Relaxed structures: InGaTe2

In InGaTe2, one In atom in 13 was replaced by Cd or Pb. All runs used one cell of 52 atoms, in which the atoms and the lattice relaxed.

InGaTe2 (R-3m), relaxed in r2SCAN:
{"group": "R-3m", "cell": {"a": 4.292, "c": 20.874}, "sites": [["Ga", "3a", 0, 0, 0], ["In", "3b", 0, 0, 0.5], ["Te", "6c", 0, 0, 0.2528]]}

Cd substituting for In in InGaTe2 (R-3m), 1 in 13, relaxed in r2SCAN:
{"group": "R-3", "cell": {"a": 15.472, "c": 20.825}, "sites": [["Cd", "3b", 0, 0, 0.5], ["Ga", "3a", 0, 0, 0], ["Ga", "18f", 0.0244, 0.5887, 0.6673], ["Ga", "18f", 0.0509, 0.1791, 0.3337], ["In", "18f", 0.026, 0.5899, 0.1668], ["In", "18f", 0.0514, 0.1796, 0.8334], ["Te", "6c", 0, 0, 0.2534], ["Te", "18f", 0.0255, 0.5897, 0.9194], ["Te", "18f", 0.0258, 0.5902, 0.4138], ["Te", "18f", 0.0509, 0.1782, 0.5854], ["Te", "18f", 0.0514, 0.1797, 0.0805]]}

Cd substituting for In in InGaTe2 (R-3m), 1 in 13, relaxed in PBEsol:
{"group": "R-3", "cell": {"a": 15.28, "c": 20.597}, "sites": [["Cd", "3b", 0, 0, 0.5], ["Ga", "3a", 0, 0, 0], ["Ga", "18f", 0.0241, 0.5887, 0.6675], ["Ga", "18f", 0.0509, 0.1792, 0.3336], ["In", "18f", 0.0259, 0.5899, 0.1669], ["In", "18f", 0.0513, 0.1795, 0.8335], ["Te", "6c", 0, 0, 0.2543], ["Te", "18f", 0.0256, 0.5895, 0.9206], ["Te", "18f", 0.0259, 0.5903, 0.4127], ["Te", "18f", 0.0506, 0.1772, 0.5863], ["Te", "18f", 0.051, 0.1798, 0.0791]]}

Pb substituting for In in InGaTe2 (R-3m), 1 in 13, relaxed in r2SCAN:
{"group": "R-3", "cell": {"a": 15.504, "c": 20.932}, "sites": [["Ga", "3a", 0, 0, 0], ["Ga", "18f", 0.028, 0.5917, 0.666], ["Ga", "18f", 0.0512, 0.1794, 0.3336], ["In", "18f", 0.0253, 0.5895, 0.1665], ["In", "18f", 0.0518, 0.18, 0.8328], ["Pb", "3b", 0, 0, 0.5], ["Te", "6c", 0, 0, 0.2532], ["Te", "18f", 0.0248, 0.5885, 0.414], ["Te", "18f", 0.0251, 0.5904, 0.9191], ["Te", "18f", 0.0518, 0.1781, 0.0814], ["Te", "18f", 0.0525, 0.1856, 0.5885]]}

Pb substituting for In in InGaTe2 (R-3m), 1 in 13, relaxed in PBEsol:
{"group": "R-3", "cell": {"a": 15.303, "c": 20.717}, "sites": [["Ga", "3b", 0, 0, 0.5], ["Ga", "18f", 0.0288, 0.4367, 0.1656], ["Ga", "18f", 0.0512, 0.8717, 0.8334], ["In", "18f", 0.0258, 0.4362, 0.6666], ["In", "18f", 0.052, 0.8718, 0.3325], ["Pb", "3a", 0, 0, 0], ["Te", "6c", 0, 0, 0.2458], ["Te", "18f", 0.0248, 0.4358, 0.9129], ["Te", "18f", 0.0249, 0.435, 0.4204], ["Te", "18f", 0.0518, 0.8736, 0.5803], ["Te", "18f", 0.0524, 0.8677, 0.0897]]}
